Crystal record: VSbO5 (Amm2)

This crystal was built from TaNbO5 (Pm; itself made from Ta2O5 by substitution) by replacing Nb by Sb, then replacing Ta by V.

Method
The geometry is from LDA (GPAW, 800 eV cutoff) under symmetry constraints. Single-point runs followed with G0W0@PBE (VASP) and SCAN (VASP). Values from the machine-learned potential MACE-MPA-0 follow a separate relaxation.

Computing times, on virtual CPUs of a shared server
Method | k-points | One run
LDA (GPAW) | 7×7×7 | 3 min on 4 CPUs
SCAN (VASP) | 7×7×7 | not given
HSEsol (VASP) | 4×4×4 | not given
G0W0@PBE (VASP) | 3×3×3 | not given
MACE-MPA-0 | n/a | under 1 s on 1 CPU
One run is the wall time to compute the 7-atom cell from scratch, at fixed geometry with those k-points, plus any analysis of its bands, orbitals and charges, which differs between methods.

The G0W0@PBE k-mesh misses a band edge, which was reached by a step of 0.30 eV along the LDA bands. In LDA, the valence edge lies off the points of symmetry and was only roughly located, which at times puts the hole mass 10% or more off.

Structure
The crystal is orthorhombic (Amm2). Its primitive cell in POSCAR format:
VSbO5
1.0
0 0 -3.6349
6.241 1.8736 0
6.2401 -1.8764 0
O Sb V
5 1 1
Direct
0.5 0.3484 0.8484
0.5 0.6274 0.1274
0 0.82 0.32
0 0.1896 0.6896
0 0.4938 0.9938
0 0.658 0.158
0 0.3627 0.8627

V has 6 O at 1.64 to 2.16 Å; Sb has 6 O at 1.86 to 2.05 Å.

Properties
Band gap (eV): LDA gives 0.32, G0W0@PBE gives 1.58, SCAN gives 0.62
Formation energy (eV/atom): LDA gives −2.004
Volume per atom (Å³): LDA gives 12.15, MACE-MPA-0 gives 13.12
Harmonic-mean hole mass (m_e): LDA gives 2.46, SCAN gives 2.53
Highest TO phonon at Γ (cm⁻¹): MACE-MPA-0 gives 857

In LDA the gap is indirect; the valence edge is mainly O p; the conduction edge is mainly V d. In VASP, LDA gives a band gap of 0.48 eV. Local-orbital PBE in the program CP2K has no result, as its relaxation didn't settle in 14 steps.

Stability
At 0 K, LDA in the program VASP finds it unstable, with imaginary vibration at the zone centre (down to 516i cm⁻¹).